Relaxed structures: S

In pure S, every S atom was replaced by O, Se or Te. Each began in the structure of S, and the atoms and the lattice relaxed within its symmetry.

S (Pnnm), relaxed in r2SCAN+D3(BJ) (VASP):
{"group": "Pnnm", "cell": {"a": 4.629, "b": 9.108, "c": 14.534}, "sites": [["S", "4e", 0, 0, 0.2258], ["S", "4g", 0.2363, 0.2809, 0], ["S", "8h", 0.0127, 0.6808, 0.1142], ["S", "8h", 0.2421, 0.8683, 0.141]]}

S (Pnnm), relaxed in rev-vdW-DF2 (VASP):
{"group": "Pnnm", "cell": {"a": 4.582, "b": 9.11, "c": 14.513}, "sites": [["S", "4e", 0, 0, 0.2278], ["S", "4g", 0.2425, 0.2832, 0], ["S", "8h", 0.0136, 0.6778, 0.1153], ["S", "8h", 0.2475, 0.8681, 0.1412]]}

O (Pnnm), unstable to distortion according to a learned potential, relaxed in r2SCAN+D3(BJ) (VASP):
{"group": "Pnnm", "cell": {"a": 3.822, "b": 6.86, "c": 10.982}, "sites": [["O", "4e", 0, 0, 0.2115], ["O", "4g", 0.1997, 0.2536, 0], ["O", "8h", 0.005, 0.7062, 0.1059], ["O", "8h", 0.2047, 0.8754, 0.1355]]}

O (Pnnm), unstable to distortion according to a learned potential, relaxed in rev-vdW-DF2 (VASP):
{"group": "Pnnm", "cell": {"a": 3.858, "b": 6.929, "c": 11.097}, "sites": [["O", "4e", 0, 0, 0.2121], ["O", "4g", 0.1985, 0.2559, 0], ["O", "8h", 0.0065, 0.7049, 0.1062], ["O", "8h", 0.2052, 0.8748, 0.1362]]}

Se (Pnnm), unstable to distortion according to a learned potential, relaxed in r2SCAN+D3(BJ) (VASP):
{"group": "Pnnm", "cell": {"a": 4.712, "b": 10.02, "c": 15.615}, "sites": [["Se", "4e", 0, 0, 0.2318], ["Se", "4g", 0.2256, 0.8067, 0.5], ["Se", "8h", 0.021, 0.6662, 0.1196], ["Se", "8h", 0.2329, 0.3667, 0.3618]]}

Se (Pnnm), unstable to distortion according to a learned potential, relaxed in rev-vdW-DF2 (VASP):
{"group": "Pnnm", "cell": {"a": 4.472, "b": 10.239, "c": 15.44}, "sites": [["Se", "4e", 0, 0, 0.2325], ["Se", "4g", 0.1958, 0.8244, 0.5], ["Se", "8h", 0.0248, 0.6623, 0.1222], ["Se", "8h", 0.2232, 0.3655, 0.3654]]}

Te (Pnnm), relaxed in r2SCAN+D3(BJ) (VASP):
{"group": "Pnnm", "cell": {"a": 4.834, "b": 11.508, "c": 17.172}, "sites": [["Te", "4e", 0, 0, 0.2354], ["Te", "4g", 0.1604, 0.8327, 0.5], ["Te", "8h", 0.0218, 0.6556, 0.1251], ["Te", "8h", 0.2093, 0.3656, 0.3692]]}

Te (Pnnm), relaxed in rev-vdW-DF2 (VASP):
{"group": "Pnnm", "cell": {"a": 4.6, "b": 11.516, "c": 17.001}, "sites": [["Te", "4e", 0, 0, 0.2393], ["Te", "4g", 0.1143, 0.839, 0.5], ["Te", "8h", 0.0169, 0.651, 0.1267], ["Te", "8h", 0.19, 0.3662, 0.3699]]}
